Computed properties of BaSrSe4Te2 (P21)

This crystal was derived from BaSe2S (P-421m) by replacing S by Te, then making a 2 + 2 superlattice of Ba and Sr (100) planes (on the ordered crystal's own axes).

VASP relaxed the cell in HSE06, with PBE PAW potentials (Se, Sr_sv, Te_GW, Ba_sv_GW), a 520 eV cutoff, Gaussian smearing of 0.02 eV, 25% exact exchange screened at 0.2 1/Å, and energies, forces and stresses corrected to twice the k-points along each axis by r2SCAN's change. A copy was also relaxed with r2SCAN (VASP) and the machine-learned potential MACE-MPA-0.

Computing times, on virtual CPUs of a shared Intel Xeon server
Method | k-points | One run
HSE06 (VASP) | 4×2×1 | not given
r2SCAN (VASP) | 7×4×2 | not given
GLLB-SC (GPAW) | 7×4×2 | 4 min on 4 CPUs
TASK (GPAW) | 7×4×2 | 7.1 min on 8 CPUs
HSEsol (VASP) | 4×2×1 | not given
MACE-MPA-0 | n/a | under 1 s on 1 CPU
One run is the wall time to compute the 16-atom cell from scratch, at fixed geometry with those k-points, plus any analysis of its bands, orbitals and charges, which differs between methods. Semilocal runs correct the energies, forces and stresses of HSE06 (VASP) for a coarse k-mesh, and a single run's time leaves them out.

Spin-orbit coupling is left out of the properties listed below, though the crystal holds Te. The HSE06 k-mesh is coarse, which can put its gap about 0.05 eV off.

Band gap (eV): HSE06 gives 1.83, r2SCAN gives 1.31
Formation energy (eV/atom): HSE06 gives −1.132, r2SCAN gives −1.188, MACE-MPA-0 gives −0.996
Volume per atom (Å³): HSE06 gives 28.85, r2SCAN gives 29.16, MACE-MPA-0 gives 30.16
Bulk modulus (GPa): MACE-MPA-0 gives 29

In HSE06 the conduction edge is mainly Te p and Se p.

At 0 K, MACE-MPA-0 finds no imaginary vibration in a supercell of 32 atoms.

The crystal is monoclinic (P21). Its primitive cell in POSCAR format:
BaSrSe4Te2
1.0
0 -4.1288 -0.0003
-7.4748 0 0
0 -0.0013 -14.9588
Te Se Sr Ba
4 8 2 2
Direct
0.1326 0.9993 0.7521
0.1325 0.0007 0.2479
0.8674 0.4993 0.9979
0.8675 0.5007 0.5021
0.4949 0.2005 0.8487
0.4974 0.1936 0.348
0.5051 0.7005 0.9013
0.5026 0.6936 0.402
0.4942 0.7957 0.6569
0.4965 0.81 0.146
0.5035 0.31 0.604
0.5058 0.2957 0.0931
0.0021 0.0013 0.9968
0.9979 0.5013 0.7532
0.9984 0.999 0.5034
0.0016 0.499 0.2466